Crystal record: Tb4Mn5Co3 (P63/mmc)

The starting structure is that of HfMn2 (P63/mmc), with Hf replaced by Tb, and the Mn on one of its sites replaced by Co.

Method
VASP relaxed the atoms and the lattice in PBE, with PBE PAW potentials (Mn_pv, Co, Tb_3), a 520 eV cutoff, Gaussian smearing of 0.1 eV and 6×6×2 k-points along the computed cell's own vectors. The spins are collinear and spin–orbit coupling is left out, so no moment has an orbital part. An atom's moment is the part within a sphere round it, so the atoms' moments needn't add up to the cell's. In a test, such moments on V to Ni lay typically 0.2 to 0.4 μB from measured ordered moments.

Computing times, on virtual CPUs of a shared server
Method | k-points | Work | Runs | Total CPU time
PBE (VASP) | 6×6×2 | 1 cell of 24 atoms, relaxed | 5 | 37 h
A total includes any relaxation, mostly from another method's geometry, and further runs for band edges, spin states, other properties or references, whose cells and meshes can differ.

The 4f electrons of Tb are frozen in the core, as in Tb³⁺, so no computed moment includes theirs. By Hund's rules the free ion has 9 μB, from spin and orbit together, and a crystal's field can lower that. The PBE formation energy is against the pure elements, each relaxed by the same method, and has no fitted corrections. In a test on known compounds, such values lay typically 0.05 eV per atom from measured enthalpies, and over 0.18 in one case of ten. It doesn't show whether the crystal is stable against other compounds.

Structure
The crystal is hexagonal, P63/mmc (No. 194), with a = 5.273 Å, c = 16.171 Å. These and the sites are of the conventional cell, and the computed one has 24 atoms.

Element | Site | Position | Spin moment in PBE, without the 4f electrons of Tb (μB)
Mn | 4f | 1/3, 2/3, 0.1246 | 2.55
Mn | 6h | 0.1617, 0.3234, 1/4 | −2.09
Co | 6g | 0, 1/2, 0 | 0.56
Tb | 4e | 0, 0, 0.0908 | −0.08
Tb | 4f | 2/3, 1/3, 0.1490 | 0.00

Results
Property | Method and value
Net spin moment of the 24-atom cell, without the 4f electrons of Tb | PBE gives 0.48 μB
Formation energy | PBE gives −0.002 eV/atom
Volume | PBE gives 16.22 Å³ per atom

In PBE the state given has antiparallel spins that don't cancel, and no gap or one of under 0.1 eV. Its spins started with sizes of 4 μB on Mn and 2.5 μB on Co. The crystal was relaxed from a start with parallel spins. No other order was tried, so the true one is left open. The relaxation kept the symmetry of the atoms and their starting spins. Any distortions of under 0.02 Å were then averaged out.